Relaxed structures: TaNb5C6

One point defect at a time was put into TaNb5C6: Nb vacancy (site 1 of 4); Nb vacancy (site 2 of 4); Nb vacancy (site 4 of 4). The perfect cell has 36 atoms. Its lattice was held, and the atoms relaxed.

TaNb5C6 (P-6), relaxed in PBEsol (VASP):
{"group": "P-6", "cell": {"a": 5.254, "c": 5.984}, "sites": [["C", "6l", 0.407, 0, 0.2517], ["Nb", "1c", "1/3", "2/3", 0], ["Nb", "1d", "1/3", "2/3", 0.5], ["Nb", "1e", "2/3", "1/3", 0], ["Nb", "2g", 0, 0, 0.2381], ["Ta", "1f", "2/3", "1/3", 0.5]]}

A neutral Nb vacancy (site 1 of 4) in TaNb5C6 (P-6), 36-atom cell, relaxed in PBEsol (VASP):
{"group": "R3", "cell": {"a": 9.1, "c": 17.953}, "sites": [["C", "9b", 0.0002, 0.5002, 0.6674], ["C", "9b", 0.0534, 0.5267, 0.0006], ["C", "9b", 0.0564, 0.5281, 0.3325], ["C", "9b", 0.0627, 0.5313, 0.1678], ["C", "9b", 0.0656, 0.5329, 0.5014], ["C", "9b", 0.0675, 0.534, 0.8318], ["Nb", "3a", 0, 0, 0.1754], ["Nb", "3a", 0, 0, 0.3316], ["Nb", "3a", 0, 0, 0.499], ["Nb", "3a", 0, 0, 0.67], ["Nb", "3a", 0, 0, 0.8215], ["Nb", "9b", 0, 0.3363, 0.0835], ["Nb", "9b", 0.002, 0.6711, 0.2501], ["Nb", "9b", 0.0021, 0.3306, 0.2502], ["Ta", "9b", 0.0033, 0.6697, 0.4169]]}

A neutral Nb vacancy (site 2 of 4) in TaNb5C6 (P-6), 36-atom cell, relaxed in PBEsol (VASP):
{"group": "R3", "cell": {"a": 9.1, "c": 17.953}, "sites": [["C", "9b", 0.021, 0.1843, 0.3334], ["C", "9b", 0.0357, 0.1913, 0.1705], ["C", "9b", 0.0533, 0.1937, 0.8354], ["C", "9b", 0.0708, 0.1983, 0.0002], ["C", "9b", 0.0838, 0.5742, 0.1278], ["C", "9b", 0.0985, 0.22, 0.6737], ["Nb", "3a", 0, 0, 0.0839], ["Nb", "3a", 0, 0, 0.2541], ["Nb", "3a", 0, 0, 0.4189], ["Nb", "3a", 0, 0, 0.7474], ["Nb", "3a", 0, 0, 0.9171], ["Nb", "9b", 0.0013, 0.3519, 0.2543], ["Nb", "9b", 0.0016, 0.6963, 0.3434], ["Nb", "9b", 0.0493, 0.6863, 0.8435], ["Ta", "9b", 0.0106, 0.337, 0.7496]]}

A neutral Nb vacancy (site 4 of 4) in TaNb5C6 (P-6), 36-atom cell, relaxed in PBEsol (VASP):
{"group": "R3", "cell": {"a": 9.1, "c": 17.953}, "sites": [["C", "9b", 0.0217, 0.837, 0.6663], ["C", "9b", 0.0353, 0.844, 0.5038], ["C", "9b", 0.0518, 0.8588, 0.1689], ["C", "9b", 0.0705, 0.8722, 0.3342], ["C", "9b", 0.0861, 0.5072, 0.4602], ["C", "9b", 0.0961, 0.8773, 0.0076], ["Nb", "3a", 0, 0, 0.2509], ["Nb", "3a", 0, 0, 0.587], ["Nb", "9b", 0.0012, 0.65, 0.5881], ["Nb", "9b", 0.0014, 0.3069, 0.676], ["Nb", "9b", 0.0088, 0.6724, 0.0832], ["Nb", "9b", 0.0501, 0.3627, 0.177], ["Ta", "3a", 0, 0, 0.0814], ["Ta", "3a", 0, 0, 0.4177], ["Ta", "3a", 0, 0, 0.7507]]}
